Relaxed structures: NdIr2

In NdIr2, every Nd atom was replaced by Li, Y or La. Each began in the structure of NdIr2, and the atoms and the lattice relaxed within its symmetry.

NdIr2 (Fd-3m), spin-polarized, relaxed in PBEsol (our DFT code):
{"group": "Fd-3m", "origin": 2, "cell": {"a": 7.53}, "sites": [["Ir", "16d", 0, 0, 0.5], ["Nd", "8a", 0.125, 0.125, 0.125]]}

NdIr2 (Fd-3m), spin-polarized, relaxed in AM05+U (VASP):
{"group": "Fd-3m", "origin": 2, "cell": {"a": 7.593}, "sites": [["Ir", "16d", 0, 0, 0.5], ["Nd", "8a", 0.125, 0.125, 0.125]]}

NdIr2 (Fd-3m), spin-polarized, relaxed in rMS-RPBEl (VASP):
{"group": "Fd-3m", "origin": 2, "cell": {"a": 7.569}, "sites": [["Ir", "16d", 0, 0, 0.5], ["Nd", "8a", 0.125, 0.125, 0.125]]}

NdIr2 (Fd-3m), spin-polarized, relaxed in HSE06 (our DFT code):
{"group": "Fd-3m", "origin": 2, "cell": {"a": 7.61}, "sites": [["Ir", "16d", 0, 0, 0.5], ["Nd", "8a", 0.125, 0.125, 0.125]]}

LiIr2 (Fd-3m), unstable to distortion according to a learned potential, relaxed in AM05+U (VASP):
{"group": "Fd-3m", "origin": 2, "cell": {"a": 7.224}, "sites": [["Ir", "16d", 0, 0, 0.5], ["Li", "8a", 0.125, 0.125, 0.125]]}

LiIr2 (Fd-3m), unstable to distortion according to a learned potential, relaxed in rMS-RPBEl (VASP):
{"group": "Fd-3m", "origin": 2, "cell": {"a": 7.233}, "sites": [["Ir", "16d", 0, 0, 0.5], ["Li", "8a", 0.125, 0.125, 0.125]]}

LiIr2 (Fd-3m), unstable to distortion according to a learned potential, relaxed in r2SCAN (VASP):
{"group": "Fd-3m", "origin": 2, "cell": {"a": 7.265}, "sites": [["Ir", "16d", 0, 0, 0.5], ["Li", "8a", 0.125, 0.125, 0.125]]}

LiIr2 (Fd-3m), unstable to distortion according to a learned potential, relaxed in HSE06 (our DFT code):
{"group": "Fd-3m", "origin": 2, "cell": {"a": 7.228}, "sites": [["Ir", "16d", 0, 0, 0.5], ["Li", "8a", 0.125, 0.125, 0.125]]}

YIr2 (Fd-3m), relaxed in AM05+U (VASP):
{"group": "Fd-3m", "origin": 2, "cell": {"a": 7.484}, "sites": [["Ir", "16d", 0, 0, 0.5], ["Y", "8a", 0.125, 0.125, 0.125]]}

YIr2 (Fd-3m), relaxed in rMS-RPBEl (VASP):
{"group": "Fd-3m", "origin": 2, "cell": {"a": 7.522}, "sites": [["Ir", "16d", 0, 0, 0.5], ["Y", "8a", 0.125, 0.125, 0.125]]}

YIr2 (Fd-3m), relaxed in HSE06 (our DFT code):
{"group": "Fd-3m", "origin": 2, "cell": {"a": 7.513}, "sites": [["Ir", "16d", 0, 0, 0.5], ["Y", "8a", 0.125, 0.125, 0.125]]}

LaIr2 (Fd-3m), relaxed in AM05+U (VASP):
{"group": "Fd-3m", "origin": 2, "cell": {"a": 7.626}, "sites": [["Ir", "16d", 0, 0, 0.5], ["La", "8a", 0.125, 0.125, 0.125]]}

LaIr2 (Fd-3m), relaxed in rMS-RPBEl (VASP):
{"group": "Fd-3m", "origin": 2, "cell": {"a": 7.66}, "sites": [["Ir", "16d", 0, 0, 0.5], ["La", "8a", 0.125, 0.125, 0.125]]}

LaIr2 (Fd-3m), held on the lattice of NdIr2, relaxed in PBEsol (our DFT code):
{"group": "Fd-3m", "origin": 2, "cell": {"a": 7.53}, "sites": [["Ir", "16d", 0, 0, 0.5], ["La", "8a", 0.125, 0.125, 0.125]]}

LaIr2 (Fd-3m), held on the lattice of NdIr2, relaxed in AM05+U (VASP):
{"group": "Fd-3m", "origin": 2, "cell": {"a": 7.593}, "sites": [["Ir", "16d", 0, 0, 0.5], ["La", "8a", 0.125, 0.125, 0.125]]}

LaIr2 (Fd-3m), held on the lattice of NdIr2, relaxed in rMS-RPBEl (VASP):
{"group": "Fd-3m", "origin": 2, "cell": {"a": 7.569}, "sites": [["Ir", "16d", 0, 0, 0.5], ["La", "8a", 0.125, 0.125, 0.125]]}

LaIr2 (Fd-3m), held on the lattice of NdIr2, relaxed in r2SCAN (VASP):
{"group": "Fd-3m", "origin": 2, "cell": {"a": 7.631}, "sites": [["Ir", "16d", 0, 0, 0.5], ["La", "8a", 0.125, 0.125, 0.125]]}

LaIr2 (Fd-3m), held on the lattice of NdIr2, relaxed in HSE06 (our DFT code):
{"group": "Fd-3m", "origin": 2, "cell": {"a": 7.61}, "sites": [["Ir", "16d", 0, 0, 0.5], ["La", "8a", 0.125, 0.125, 0.125]]}
